Relaxed structures: HfZrS2Te2

The amount of Sb in a sheet of HfZrS2Te2 was varied, by putting it in place of one Te atom in cells of 36, 24 and 12 atoms. In each cell the atoms and the in-plane lattice relaxed.

A sheet of HfZrS2Te2, relaxed in SCAN+rVV10 (VASP):
6
Lattice="3.7871 0 0 0 6.5467 0 0 0 16.8323" pbc="T T F"
Te 1.894 1.055 6.539
S 0 4.399 7.083
Hf 0 0 8.416
Zr 1.894 3.273 8.416
S 0 2.148 9.75
Te 1.894 5.492 10.293

A sheet of HfZrS2Te2, relaxed in HISS (our DFT code):
6
Lattice="3.8424 0 0 0 6.5841 0 0 0 16.8323" pbc="T T F"
Te 1.921 1.064 6.564
S 0 4.408 7.111
Hf 0 0 8.416
Zr 1.921 3.292 8.416
S 0 2.176 9.721
Te 1.921 5.52 10.268

A sheet of HfZrS2Te2, relaxed in HSE06 (our DFT code):
6
Lattice="3.8431 0 0 0 6.5647 0 0 0 16.8323" pbc="T T F"
Te 1.922 1.06 6.553
S 0 4.39 7.097
Hf 0 0 8.416
Zr 1.922 3.282 8.416
S 0 2.175 9.736
Te 1.922 5.505 10.279

Sb substituting for Te in a sheet of HfZrS2Te2, 8.33% Sb, relaxed in r2SCAN (our DFT code):
36
Lattice="11.3305 6.6409 0 -11.3305 6.6409 0 0 0 16.8323" pbc="T T F"
Te -9.442 7.723 6.533
Te -5.645 7.715 6.539
Te -1.877 7.716 6.538
Te 5.653 7.716 6.538
Te 9.422 7.715 6.539
Te 1.888 7.752 6.495
S -7.544 4.473 7.084
S -3.771 4.471 7.1
S -0.019 4.454 7.069
S 3.796 4.454 7.069
S 7.548 4.471 7.1
S -0.01 11.114 7.084
Hf 0.007 0.014 8.407
Zr -1.881 3.315 8.422
Zr 5.657 3.315 8.422
Hf -3.763 6.634 8.429
Hf 0.039 6.628 8.397
Hf 3.737 6.628 8.397
Hf 7.54 6.634 8.429
Hf -7.561 6.655 8.407
Zr -1.876 9.956 8.418
Zr 1.888 9.962 8.404
Zr 5.653 9.956 8.418
Zr 1.888 3.385 8.45
S -0.01 2.166 9.747
S -7.544 8.807 9.747
S -3.771 8.808 9.745
S 0.01 8.819 9.732
S 3.767 8.819 9.732
S 7.548 8.808 9.745
Te -9.442 5.563 10.289
Te -5.652 5.556 10.299
Te -1.83 5.556 10.311
Sb 1.888 5.561 10.339
Te 5.607 5.556 10.311
Te 9.429 5.556 10.299

Sb substituting for Te in a sheet of HfZrS2Te2, 8.33% Sb, relaxed in PBEsol (our DFT code):
36
Lattice="11.0574 6.4787 0 -11.0574 6.4787 0 0 0 16.8323" pbc="T T F"
Te -5.514 7.527 6.53
Te -1.842 7.543 6.497
Te 5.528 7.543 6.497
Te 9.2 7.527 6.53
Te -9.214 7.552 6.511
Te 1.843 7.576 6.457
S -0.037 4.328 7.027
S 3.723 4.328 7.027
S -7.384 4.36 7.056
S -3.663 4.351 7.067
S 7.349 4.351 7.067
S 0.012 10.839 7.056
Hf 0 0.01 8.421
Zr -1.837 3.248 8.447
Zr 5.522 3.248 8.447
Zr 1.843 3.278 8.419
Hf -7.371 6.489 8.421
Hf -3.684 6.468 8.433
Hf 0.03 6.475 8.36
Hf 3.656 6.475 8.36
Hf 7.37 6.468 8.433
Zr -1.833 9.7 8.405
Zr 1.843 9.728 8.428
Zr 5.519 9.7 8.405
S 0.024 2.123 9.791
S -7.396 8.602 9.791
S -3.662 8.596 9.788
S -0.006 8.591 9.77
S 3.692 8.591 9.77
S 7.347 8.596 9.788
Te -9.215 5.414 10.335
Te -5.517 5.417 10.319
Te -1.775 5.422 10.337
Te 5.461 5.422 10.337
Te 9.203 5.417 10.319
Sb 1.843 5.457 10.332

Sb substituting for Te in a sheet of HfZrS2Te2, 8.33% Sb, relaxed in HSE06 (our DFT code):
36
Lattice="11.2584 6.6097 0 -11.2584 6.6097 0 0 0 16.8323" pbc="T T F"
Te -9.382 7.687 6.535
Te -5.607 7.683 6.541
Te -1.869 7.69 6.533
Te 1.876 7.729 6.478
Te 5.622 7.69 6.533
Te 9.36 7.683 6.541
S -7.494 4.449 7.081
S -3.745 4.446 7.098
S -0.021 4.423 7.053
S 3.774 4.423 7.053
S 7.498 4.446 7.098
S -0.012 11.059 7.081
Hf 0.006 0.015 8.416
Zr -1.868 3.296 8.423
Zr 1.876 3.367 8.434
Hf -7.512 6.624 8.416
Hf -3.736 6.603 8.435
Hf 0.039 6.601 8.372
Hf 3.714 6.601 8.372
Hf 7.489 6.603 8.435
Zr -5.637 9.905 8.423
Zr -1.865 9.914 8.423
Zr 1.876 9.918 8.405
Zr 5.618 9.915 8.423
S 0.011 8.777 9.732
S 3.742 8.777 9.732
S -0.006 2.165 9.755
S -7.499 8.775 9.755
S -3.748 8.773 9.756
S 7.501 8.773 9.756
Te -9.382 5.526 10.3
Te -5.606 5.521 10.31
Te -1.79 5.524 10.314
Sb 1.876 5.525 10.347
Te 5.543 5.524 10.314
Te 9.359 5.521 10.31

Sb substituting for Te in a sheet of HfZrS2Te2, 12.5% Sb, spin-polarized, relaxed in r2SCAN (our DFT code):
24
Lattice="7.5178 6.6462 0 -7.5178 6.6462 0 0 0 16.8323" pbc="T T F"
Te -5.638 7.724 6.548
Te -1.879 7.72 6.527
Te 5.637 7.72 6.527
Te 1.879 7.766 6.49
S -3.753 4.484 7.094
S -0.011 4.46 7.066
S 3.77 4.46 7.066
S -0.006 11.13 7.094
Hf -0.001 0.011 8.427
Zr -1.885 3.314 8.413
Hf 0.035 6.631 8.387
Hf 3.724 6.631 8.387
Hf -3.758 6.657 8.427
Zr -1.874 9.961 8.413
Zr 1.879 9.966 8.415
Zr 1.879 3.381 8.456
S 0.006 8.818 9.732
S 3.753 8.818 9.732
S -0.015 2.166 9.754
S -3.744 8.812 9.754
Te -5.638 5.558 10.312
Te -1.813 5.556 10.309
Te 5.572 5.556 10.309
Sb 1.879 5.562 10.352

Sb substituting for Te in a sheet of HfZrS2Te2, 12.5% Sb, spin-polarized, relaxed in PBEsol (our DFT code):
24
Lattice="7.3297 6.492 0 -7.3297 6.492 0 0 0 16.8323" pbc="T T F"
Te -1.842 7.549 6.504
Te 5.507 7.549 6.504
Te -5.497 7.558 6.535
Te 1.832 7.603 6.462
S -0.013 4.349 7.024
S 3.678 4.349 7.024
S -3.661 4.384 7.062
S -0.004 10.876 7.062
Hf -0.001 0.006 8.443
Zr -1.837 3.239 8.414
Zr 1.832 3.29 8.442
Hf -3.664 6.498 8.443
Hf 0.024 6.483 8.367
Hf 3.641 6.483 8.367
Zr -1.828 9.731 8.414
Zr 1.832 9.737 8.417
S -0.009 2.123 9.795
S -3.655 8.615 9.795
S 0.008 8.603 9.767
S 3.657 8.603 9.767
Te -5.497 5.414 10.347
Te -1.755 5.419 10.333
Te 5.42 5.419 10.333
Sb 1.832 5.436 10.367

Sb substituting for Te in a sheet of HfZrS2Te2, 25% Sb, relaxed in r2SCAN (our DFT code):
12
Lattice="3.7391 6.6122 0 -7.4782 0 0 0 0 16.8323" pbc="T T F"
Te -5.609 1.069 6.524
Te -1.87 1.095 6.498
S -3.725 4.447 7.059
S -0.015 4.447 7.059
Zr -1.87 3.294 8.425
Zr 1.87 3.348 8.423
Hf 0.018 6.607 8.4
Hf 3.722 6.607 8.4
S -3.729 2.158 9.756
S -0.01 2.158 9.756
Te -1.87 5.529 10.328
Sb 1.87 5.525 10.366

Sb substituting for Te in a sheet of HfZrS2Te2, 25% Sb, relaxed in PBEsol (our DFT code):
12
Lattice="3.6635 6.4611 0 -7.3269 0 0 0 0 16.8323" pbc="T T F"
Te -5.495 1.053 6.511
Te -1.832 1.073 6.486
S -3.651 4.339 7.026
S -0.012 4.339 7.026
Zr -1.832 3.225 8.42
Zr 1.832 3.264 8.422
Hf 0.014 6.457 8.402
Hf 3.65 6.457 8.402
S -3.653 2.113 9.789
S -0.01 2.113 9.789
Te -1.832 5.396 10.34
Sb 1.832 5.399 10.38

Sb substituting for Te in a sheet of HfZrS2Te2, 25% Sb, relaxed in SCAN+rVV10 (VASP):
12
Lattice="3.6985 6.5538 0 -7.397 0 0 0 0 16.8323" pbc="T T F"
Te -5.548 1.055 6.521
Te -1.849 1.08 6.496
S -3.683 4.416 7.048
S -0.016 4.416 7.048
Zr -1.849 3.261 8.424
Zr 1.849 3.319 8.416
Hf 0.014 6.548 8.403
Hf 3.685 6.548 8.403
S -3.692 2.133 9.768
S -0.007 2.133 9.768
Te -1.849 5.479 10.333
Sb 1.849 5.487 10.365

Sb substituting for Te in a sheet of HfZrS2Te2, 25% Sb, relaxed in HSE06 (our DFT code):
12
Lattice="3.7154 6.5911 0 -7.4308 0 0 0 0 16.8323" pbc="T T F"
Te -5.573 1.069 6.528
Te -1.858 1.099 6.494
S -3.702 4.431 7.051
S -0.013 4.431 7.051
Zr -1.858 3.284 8.42
Zr 1.858 3.337 8.422
Hf 0.02 6.589 8.398
Hf 3.695 6.589 8.398
S -3.703 2.158 9.758
S -0.012 2.158 9.758
Te -1.858 5.501 10.334
Sb 1.858 5.491 10.383
